Relaxed structures: PbS

One point defect at a time was put into a sheet of PbS: S vacancy; Pb vacancy. The perfect cell has 36 atoms. Its lattice was held, and the atoms relaxed.

A neutral S vacancy in a sheet of PbS, 36-atom cell, relaxed in LDA:
35
Lattice="12.3657 0 0 0 12.3657 0 0 0 15.9291" pbc="T T F"
Pb 7.218 3.795 6.512
Pb 11.33 3.795 6.512
Pb 3.091 7.921 6.512
Pb 3.091 12.033 6.512
Pb 7.212 7.915 6.612
Pb 11.337 7.915 6.612
Pb 7.212 12.04 6.612
Pb 11.337 12.04 6.612
S 1.04 1.743 6.676
S 5.143 1.743 6.676
S 9.274 1.725 6.731
S 1.04 5.846 6.676
S 5.143 5.846 6.676
S 9.274 5.864 6.731
S 1.022 9.977 6.731
S 5.161 9.977 6.731
S 9.274 9.977 6.808
Pb 3.091 3.795 6.859
S 7.193 3.795 9.153
S 11.356 3.795 9.153
S 3.091 7.896 9.153
S 3.091 12.059 9.153
Pb 1.103 1.806 9.283
Pb 5.08 1.806 9.283
Pb 1.103 5.783 9.283
Pb 5.08 5.783 9.283
S 7.184 7.887 9.264
S 11.364 7.887 9.264
S 7.184 12.067 9.264
S 11.364 12.067 9.264
Pb 9.274 1.741 9.374
Pb 9.274 5.848 9.374
Pb 1.038 9.977 9.374
Pb 5.145 9.977 9.374
Pb 9.274 9.977 9.443

A neutral Pb vacancy in a sheet of PbS, 36-atom cell, relaxed in LDA:
35
Lattice="12.3657 0 0 0 12.3657 0 0 0 15.9291" pbc="T T F"
Pb 7.135 3.795 6.538
Pb 11.414 3.795 6.538
Pb 3.091 7.838 6.538
Pb 3.091 12.117 6.538
Pb 7.179 7.882 6.621
Pb 11.369 7.882 6.621
Pb 7.179 12.072 6.621
Pb 11.369 12.072 6.621
S 1.005 1.708 6.652
S 5.178 1.708 6.652
S 9.274 1.744 6.71
S 9.274 5.845 6.71
S 1.005 5.881 6.652
S 5.178 5.881 6.652
S 1.041 9.977 6.71
S 5.141 9.977 6.71
S 9.274 9.977 6.701
S 7.187 3.795 9.225
S 11.361 3.795 9.225
S 3.091 7.89 9.225
S 3.091 12.065 9.225
Pb 9.274 1.743 9.337
Pb 1.106 1.81 9.254
Pb 5.076 1.81 9.254
Pb 1.106 5.779 9.254
Pb 5.076 5.779 9.254
Pb 9.274 5.846 9.337
S 7.206 7.909 9.313
S 11.342 7.909 9.313
Pb 1.04 9.977 9.337
Pb 5.143 9.977 9.337
Pb 9.274 9.977 9.305
S 7.206 12.045 9.313
S 11.342 12.045 9.313
S 3.091 3.795 9.561
